Relaxed structures: CrF3

In CrF3, one F atom in 24 was replaced by H, O or S. All runs used one cell of 32 atoms, in which the atoms and the lattice relaxed.

CrF3 (R-3c), spin-polarized, relaxed in PBE (VASP):
{"group": "R-3c", "cell": {"a": 5.044, "c": 13.359}, "sites": [["Cr", "6b", 0, 0, 0], ["F", "18e", 0, 0.3793, 0.25]]}

H substituting for F in CrF3 (R-3c), 1 in 24, spin-polarized, relaxed in PBE (VASP):
32
Lattice="0 -5.7817 -4.419 -5.0476 2.9139 -4.4494 5.0476 2.9139 -4.4494" pbc="T T T"
F -0.961 -1.667 -10.009
F 1.902 0.047 -10.005
F -0.962 1.673 -9.996
Cr 2.515 1.485 -8.881
F -1.581 -3.125 -7.822
F -4.426 -1.422 -7.764
F 0.551 -1.422 -7.764
F 3.475 0.219 -7.78
F 0.953 1.308 -7.759
F -1.895 2.924 -7.775
F 0.947 4.564 -7.79
F 3.475 -3.064 -7.748
F -1.581 0.28 -7.706
Cr 5.038 0.023 -6.659
Cr 2.519 4.368 -6.68
Cr 0.002 0.079 -6.62
H -0.42 1.468 -5.554
F 4.405 1.468 -5.554
F -3.494 3.102 -5.573
F 1.581 3.104 -5.565
F -0.962 -4.518 -5.532
F 1.902 -2.892 -5.523
F -0.961 -1.178 -5.518
F -3.494 -0.165 -5.536
F 1.581 -0.167 -5.543
Cr 0.002 2.858 -4.488
Cr 2.519 -1.431 -4.428
Cr 5.038 2.913 -4.45
F 0.947 -1.627 -3.318
F -1.895 0.013 -3.333
F 0.953 1.629 -3.349
Cr 2.515 1.452 -2.228

O substituting for F in CrF3 (R-3c), 1 in 24, spin-polarized, relaxed in PBE (VASP):
32
Lattice="0 -5.7666 -4.413 -5.0463 2.9113 -4.4501 5.0463 2.9113 -4.4501" pbc="T T T"
Cr -2.517 -1.393 -11.087
F -0.955 -1.62 -9.982
F 1.899 0.047 -9.999
F -0.955 1.678 -9.999
Cr -2.52 1.489 -8.878
F -1.568 -3.089 -7.77
F -4.402 -1.414 -7.76
F 0.487 -1.414 -7.76
F 3.493 0.215 -7.784
F 0.959 1.277 -7.772
F -1.887 2.943 -7.792
F 0.959 4.554 -7.794
F 3.493 -3.043 -7.735
F -1.568 0.262 -7.749
Cr -5.041 0.027 -6.656
Cr -0.02 0.124 -6.585
F 1.584 -0.171 -5.566
O -0.576 1.47 -5.553
F 4.413 1.47 -5.553
F -3.484 3.107 -5.578
F -0.955 -4.505 -5.52
F 1.899 -2.874 -5.52
F -0.955 -1.207 -5.538
F -3.484 -0.167 -5.529
F 1.584 3.11 -5.541
Cr -0.02 2.815 -4.521
Cr -5.041 2.912 -4.451
Cr -2.517 -1.434 -4.433
F 0.959 -1.615 -3.313
F -1.887 -0.004 -3.314
F 0.959 1.663 -3.334
Cr -2.52 1.45 -2.229

S substituting for F in CrF3 (R-3c), 1 in 24, spin-polarized, relaxed in PBE (VASP):
32
Lattice="0 -5.9543 -4.5036 -5.0683 2.9501 -4.4681 5.0683 2.9501 -4.4681" pbc="T T T"
F -0.965 -1.649 -10.058
F -0.968 1.69 -10.075
F 1.957 -0.077 -10.044
Cr -5.051 -2.996 -8.975
Cr -0.006 -2.96 -8.959
Cr -2.524 1.44 -8.968
Cr 2.547 1.407 -8.948
F -1.516 0.111 -7.973
F 3.521 -3.228 -7.876
F -4.5 -1.516 -7.846
F 0.697 -1.516 -7.846
F 3.521 0.197 -7.815
F 0.991 1.188 -7.833
F -1.969 2.947 -7.832
F 1.007 4.678 -7.829
F -1.516 -3.142 -7.718
Cr -2.524 -4.471 -6.724
Cr 2.547 -4.438 -6.744
Cr -0.006 -0.071 -6.732
Cr -5.051 -0.036 -6.717
F -0.968 -4.721 -5.616
F 1.957 -2.954 -5.647
F -0.965 -1.382 -5.634
F -3.499 -0.317 -5.61
F 1.543 -0.257 -5.578
S -1.023 1.462 -5.594
F 4.551 1.462 -5.594
F -3.499 3.241 -5.578
F 1.543 3.18 -5.609
F 1.007 -1.755 -3.359
F -1.969 -0.024 -3.355
F 0.991 1.736 -3.355
